Computed properties of ZrWTi2O8 (Pmmm)

This crystal was modelled from HfWTi2O8 (Pmmm; itself made from TiO2 by substitution) by replacing Hf by Zr.

How was it computed?
PBEsol: plane-wave DFT (Quantum ESPRESSO), gave the structure
SevenNet-l3i5: machine-learned potential, relaxed for itself

Computing times, on virtual CPUs of a shared server
Method | k-points | One run
PBEsol (Quantum ESPRESSO) | 10×5×5 | 2.4 min on 8 CPUs
r2SCAN (GPAW) | 10×5×5 | not given
HSE06 (VASP) | 6×3×3 | not given
SevenNet-l3i5 | n/a | 1.1 s on 1 CPU
One run is the wall time to compute the 12-atom cell from scratch, at fixed geometry with those k-points, plus any analysis of its bands, orbitals and charges, which differs between methods.

A machine-learned potential finds that this structure, once disturbed, distorts and gains at least 17 meV per atom. The density of states is a broadened average over interpolated bands, and can be 20% or more from the value at the Fermi level itself. The orbitals' densities at the program's own Fermi level add up to more than the PBEsol density of states. Two such values in three are over 10% too low, and some by half.

What does the calculation predict?
Property | PBEsol | SevenNet-l3i5
Formation energy (eV/atom) | −2.820 | n/a
Volume per atom (Å³) | 11.24 | 11.85
Bulk modulus (GPa) | n/a | 201
Density of states within 0.4 eV of E_F (states/eV per atom) | 0.45 | n/a

It has no band gap in PBEsol, and the states at the Fermi level are mainly Ti d and W d.

What is known of its stability?
At 0 K, SevenNet-l3i5 finds it unstable, with imaginary vibration at the zone centre (down to 257i cm⁻¹).

Where are the atoms?
The crystal is orthorhombic (Pmmm). Its primitive cell in POSCAR format:
ZrWTi2O8
1.0
-3.0274 0 0
0 0 -6.7471
0 -6.6054 0
O Ti Zr W
8 2 1 1
Direct
0.5 0 0.2973
0 0.3042 0.5
0 0.6958 0.5
0.5 0 0.7027
0.5 0.5 0.7941
0 0.8067 0
0 0.1933 0
0.5 0.5 0.2059
0 0 0.5
0.5 0.5 0.5
0 0.5 0
0.5 0 0